Relaxed structures: KCuF3

In KCuF3, every Cu atom was replaced by Mn, Fe or Co. Each began in the structure of KCuF3, and the atoms and the lattice relaxed within its symmetry.

KCuF3 (Pm-3m), relaxed in PBEsol (GPAW):
{"group": "Pm-3m", "cell": {"a": 4.008}, "sites": [["Cu", "1b", 0.5, 0.5, 0.5], ["F", "3c", 0, 0.5, 0.5], ["K", "1a", 0, 0, 0]]}

KMnF3 (Pm-3m), spin-polarized, not the ground state, relaxed in PBEsol (GPAW):
{"group": "Pm-3m", "cell": {"a": 4.199}, "sites": [["F", "3c", 0, 0.5, 0.5], ["K", "1a", 0, 0, 0], ["Mn", "1b", 0.5, 0.5, 0.5]]}

KFeF3 (Pm-3m), spin-polarized, relaxed in PBEsol (GPAW):
{"group": "Pm-3m", "cell": {"a": 4.093}, "sites": [["F", "3c", 0, 0.5, 0.5], ["Fe", "1b", 0.5, 0.5, 0.5], ["K", "1a", 0, 0, 0]]}

KCoF3 (Pm-3m), spin-polarized, relaxed in PBEsol (GPAW):
{"group": "Pm-3m", "cell": {"a": 4.035}, "sites": [["Co", "1b", 0.5, 0.5, 0.5], ["F", "3c", 0, 0.5, 0.5], ["K", "1a", 0, 0, 0]]}

KMnF3 (Pm-3m), held on the lattice of KCuF3, spin-polarized, relaxed in PBEsol (GPAW):
{"group": "Pm-3m", "cell": {"a": 4.008}, "sites": [["F", "3c", 0, 0.5, 0.5], ["K", "1a", 0, 0, 0], ["Mn", "1b", 0.5, 0.5, 0.5]]}
